Relaxed structures: MgLaSc2Pd4

Films of MgLaSc2Pd4 with (11-20) faces were cut to different thicknesses. Each has the bulk's composition, and bare surfaces. Indices refer to the conventional cell of the ordered crystal (R-3m). The in-plane lattice was held at the bulk's, and all atoms relaxed.

MgLaSc2Pd4 (R-3m), relaxed in PBEsol:
{"group": "R-3m", "cell": {"a": 4.539, "c": 25.739}, "sites": [["La", "3a", 0, 0, 0], ["Mg", "3b", 0, 0, 0.5], ["Pd", "6c", 0, 0, 0.1295], ["Pd", "6c", 0, 0, 0.3972], ["Sc", "6c", 0, 0, 0.2377]]}

The (11-20) surface of MgLaSc2Pd4 (R-3m), 4.6 Å film, relaxed in r2SCAN:
16
Lattice="9.2497 0.111 0 -2.3248 7.5234 0 0 0 15.277" pbc="T T F"
La -1.162 3.762 5.994
Mg 4.625 0.056 6.38
Pd 4.676 2.947 6.678
Pd 2.249 4.687 6.678
Sc 1.897 1.9 6.829
Sc 5.028 5.734 6.829
Pd 8.075 0.925 6.858
Pd -1.151 6.71 6.858
Sc 6.19 1.973 8.448
Pd 0.012 2.948 8.419
Pd 6.913 4.686 8.419
Sc 0.734 5.662 8.448
Pd 3.412 0.925 8.599
Pd 3.513 6.709 8.599
Mg 3.462 3.817 8.897
La 0 0 9.283

The (11-20) surface of MgLaSc2Pd4 (R-3m), 4.6 Å film, relaxed in PBEsol:
16
Lattice="8.9705 0.0294 0 -2.321 7.5108 0 0 0 15.277" pbc="T T F"
La -1.16 3.755 6.02
Mg 4.485 0.015 6.38
Pd 4.552 2.9 6.691
Pd 2.098 4.64 6.691
Pd 7.8 0.859 6.848
Sc 1.807 1.872 6.772
Sc 4.843 5.668 6.772
Pd -1.151 6.681 6.848
Pd 0.01 2.926 8.429
Pd 6.64 4.614 8.429
Sc 6.004 1.912 8.505
Sc 0.646 5.628 8.505
Pd 3.258 0.885 8.586
Pd 3.391 6.656 8.586
Mg 3.325 3.77 8.897
La 0 0 9.257

The (11-20) surface of MgLaSc2Pd4 (R-3m), 6.8 Å film, relaxed in r2SCAN:
24
Lattice="9.2497 0.111 0 -2.3248 7.5234 0 0 0 17.554" pbc="T T F"
Mg 4.625 0.056 6.383
Pd 7.208 0.885 6.614
Sc 2.201 2.029 6.585
Pd 4.871 2.873 6.627
Pd 2.054 4.762 6.627
Sc 4.724 5.606 6.585
Pd -0.283 6.749 6.614
La -1.162 3.762 6.664
La 0 0 8.777
Pd 3.363 1.044 8.777
Sc 6.007 1.809 8.777
Pd 0.896 2.977 8.777
Mg 3.462 3.817 8.777
Pd 6.029 4.658 8.777
Sc 0.918 5.826 8.777
Pd 3.562 6.59 8.777
Pd 7.208 0.885 10.94
Pd 4.871 2.873 10.927
La -1.162 3.762 10.89
Pd 2.054 4.762 10.927
Pd -0.283 6.749 10.94
Sc 2.201 2.029 10.969
Sc 4.724 5.606 10.969
Mg 4.625 0.056 11.171

The (11-20) surface of MgLaSc2Pd4 (R-3m), 6.8 Å film, relaxed in PBEsol:
24
Lattice="8.9705 0.0294 0 -2.321 7.5108 0 0 0 17.554" pbc="T T F"
Mg 4.485 0.015 6.4
Pd 7.079 0.827 6.623
Sc 2.075 1.989 6.582
Pd 4.736 2.828 6.647
La -1.16 3.755 6.603
Pd 1.913 4.712 6.647
Sc 4.575 5.551 6.582
Pd -0.43 6.713 6.623
La 0 0 8.777
Pd 3.221 0.999 8.777
Sc 5.867 1.765 8.777
Pd 0.784 2.933 8.777
Mg 3.325 3.77 8.777
Pd 5.866 4.607 8.777
Sc 0.783 5.775 8.777
Pd 3.429 6.541 8.777
Pd 7.079 0.827 10.931
Pd 4.736 2.828 10.907
Pd 1.913 4.712 10.907
Pd -0.43 6.713 10.931
Sc 2.075 1.989 10.972
La -1.16 3.755 10.951
Sc 4.575 5.551 10.972
Mg 4.485 0.015 11.154

The (11-20) surface of MgLaSc2Pd4 (R-3m), 9.1 Å film, relaxed in r2SCAN:
32
Lattice="9.2497 0.111 0 -2.3248 7.5234 0 0 0 19.831" pbc="T T F"
Mg 4.625 0.056 6.39
Sc 2.271 2.064 6.553
Pd 4.913 2.837 6.609
La -1.162 3.762 6.622
Pd 2.011 4.797 6.609
Sc 4.654 5.571 6.553
Pd 7.19 0.886 6.657
Pd -0.265 6.748 6.657
Pd 0.894 2.984 8.676
Pd 6.031 4.65 8.676
La 0 0 8.754
Pd 3.361 1.04 8.773
Sc 6.018 1.846 8.824
Mg 3.462 3.817 8.764
Sc 0.907 5.788 8.824
Pd 3.564 6.594 8.773
Sc 2.069 2.026 11.007
Sc 4.856 5.608 11.007
Mg 4.625 0.056 11.067
Pd 4.726 2.833 11.058
La -1.162 3.762 11.077
Pd 2.199 4.802 11.058
Pd 7.193 0.888 11.154
Pd -0.269 6.746 11.154
La 0 0 13.209
Pd 3.174 1.035 13.222
Pd 0.898 2.986 13.174
Pd 6.027 4.648 13.174
Pd 3.751 6.599 13.222
Sc 5.816 1.809 13.278
Sc 1.109 5.825 13.278
Mg 3.462 3.817 13.441

The (11-20) surface of MgLaSc2Pd4 (R-3m), 9.1 Å film, relaxed in PBEsol:
32
Lattice="8.9705 0.0294 0 -2.321 7.5108 0 0 0 19.831" pbc="T T F"
Mg 4.485 0.015 6.41
La -1.16 3.755 6.542
Sc 2.102 1.987 6.571
Pd 4.741 2.81 6.632
Pd 1.909 4.73 6.632
Sc 4.548 5.553 6.571
Pd 7.072 0.842 6.674
Pd -0.422 6.698 6.674
Pd 0.778 2.945 8.692
Pd 5.872 4.595 8.692
La 0 0 8.807
Pd 3.2 0.989 8.782
Sc 5.851 1.8 8.804
Mg 3.325 3.77 8.772
Sc 0.799 5.74 8.804
Pd 3.45 6.551 8.782
Sc 1.959 1.985 11.027
Pd 4.61 2.795 11.049
La -1.16 3.755 11.024
Pd 2.039 4.745 11.049
Sc 4.69 5.555 11.027
Mg 4.485 0.015 11.059
Pd 7.032 0.84 11.139
Pd -0.383 6.7 11.139
Pd 3.069 0.975 13.199
Pd 0.738 2.942 13.157
Pd 5.911 4.598 13.157
Pd 3.58 6.565 13.199
La 0 0 13.289
Sc 5.708 1.797 13.26
Sc 0.942 5.743 13.26
Mg 3.325 3.77 13.421

The (11-20) surface of MgLaSc2Pd4 (R-3m), 11.4 Å film, relaxed in r2SCAN:
40
Lattice="9.2497 0.111 0 -2.3248 7.5234 0 0 0 22.108" pbc="T T F"
Mg 4.625 0.056 6.409
Pd 7.173 0.89 6.646
Sc 2.259 2.068 6.56
Pd 4.9 2.843 6.611
Pd 2.025 4.792 6.611
Sc 4.665 5.566 6.56
Pd -0.249 6.744 6.646
La -1.162 3.762 6.676
La 0 0 8.696
Pd 0.91 2.999 8.721
Pd 6.014 4.635 8.721
Pd 3.324 1.043 8.789
Sc 5.987 1.836 8.82
Mg 3.462 3.817 8.791
Sc 0.938 5.799 8.82
Pd 3.601 6.592 8.789
Mg 4.625 0.056 11.054
Pd 7.221 0.855 11.054
Sc 2.031 2.001 11.054
Pd 4.723 2.854 11.054
La -1.162 3.762 11.054
Pd 2.201 4.78 11.054
Sc 4.894 5.634 11.054
Pd -0.296 6.779 11.054
Pd 3.324 1.043 13.319
Sc 5.987 1.836 13.288
Mg 3.462 3.817 13.317
Sc 0.938 5.799 13.288
Pd 3.601 6.592 13.319
La 0 0 13.412
Pd 0.91 2.999 13.387
Pd 6.014 4.635 13.387
La -1.162 3.762 15.432
Pd 7.173 0.89 15.462
Sc 2.259 2.068 15.548
Pd 4.9 2.843 15.497
Pd 2.025 4.792 15.497
Sc 4.665 5.566 15.548
Pd -0.249 6.744 15.462
Mg 4.625 0.056 15.699

The (11-20) surface of MgLaSc2Pd4 (R-3m), 11.4 Å film, relaxed in PBEsol:
40
Lattice="8.9705 0.0294 0 -2.321 7.5108 0 0 0 22.108" pbc="T T F"
Mg 4.485 0.015 6.422
Sc 2.1 2.003 6.576
Pd 4.735 2.811 6.635
La -1.16 3.755 6.589
Pd 1.915 4.729 6.635
Sc 4.549 5.537 6.576
Pd 7.049 0.842 6.656
Pd -0.4 6.698 6.656
La 0 0 8.747
Pd 0.79 2.957 8.73
Pd 5.859 4.583 8.73
Pd 3.188 0.995 8.79
Sc 5.839 1.793 8.807
Mg 3.325 3.77 8.801
Sc 0.811 5.747 8.807
Pd 3.462 6.545 8.79
Mg 4.485 0.015 11.054
Pd 7.038 0.8 11.054
Sc 1.942 1.97 11.054
Pd 4.623 2.811 11.054
La -1.16 3.755 11.054
Pd 2.026 4.729 11.054
Sc 4.707 5.57 11.054
Pd -0.388 6.74 11.054
Pd 3.188 0.995 13.318
Sc 5.839 1.793 13.301
Mg 3.325 3.77 13.307
Sc 0.811 5.747 13.301
Pd 3.462 6.545 13.318
La 0 0 13.361
Pd 0.79 2.957 13.378
Pd 5.859 4.583 13.378
Pd 7.049 0.842 15.452
Sc 2.1 2.003 15.532
Pd 4.735 2.811 15.473
La -1.16 3.755 15.519
Pd 1.915 4.729 15.473
Sc 4.549 5.537 15.532
Pd -0.4 6.698 15.452
Mg 4.485 0.015 15.686
